Crystal record: Hf5In (Cmmm)

Hf5In was derived from Ti5In (Cmmm) by replacing Ti by Hf.

The geometry is from PBEsol (VASP, 500 eV cutoff) under symmetry constraints. Values from the machine-learned potential MACE-MPA-0 and r2SCAN (VASP) follow a separate relaxation.

Computing times, on virtual CPUs of a shared Intel Xeon server
Method | k-points | One run
PBEsol (VASP) | 9×9×9 | 2.7 min on 2 CPUs
MS-PBEl (VASP) | 9×9×9 | 93 s on 8 CPUs
r2SCAN (VASP) | 9×9×9 | 90 s on 12 CPUs
MACE-MPA-0 | n/a | under 1 s on 1 CPU
One run is the wall time to compute the 6-atom cell from scratch, at fixed geometry with those k-points, plus any analysis of its bands, orbitals and charges, which differs between methods.

The density of states is a broadened average over interpolated bands, and can be 20% or more from the value at the Fermi level itself.

The crystal is orthorhombic (Cmmm). Its primitive cell in fractional coordinates:
a, b, c = 7.061, 7.061, 4.333 Å; α, β, γ = 90°, 90°, 143.96°
Hf 0 0 0
Hf 0.6675 0.3325 0
Hf 0.3325 0.6675 0
Hf 0.8309 0.1691 0.5
Hf 0.1691 0.8309 0.5
In 0.5 0.5 0.5

Method | Formation energy (eV/atom) | Volume per atom (Å³) | Bulk modulus (GPa) | Density of states at E_F (states/eV per atom)
PBEsol | −0.107 | 21.19 | n/a | 1.09
MACE-MPA-0 | −0.092 | 22.05 | 110 | n/a
r2SCAN | −0.102 | 21.87 | n/a | 1.01

It has no band gap in PBEsol, and the states at the Fermi level are mainly Hf d.

At 0 K, MACE-MPA-0 finds no imaginary vibration in a supercell of 12 atoms.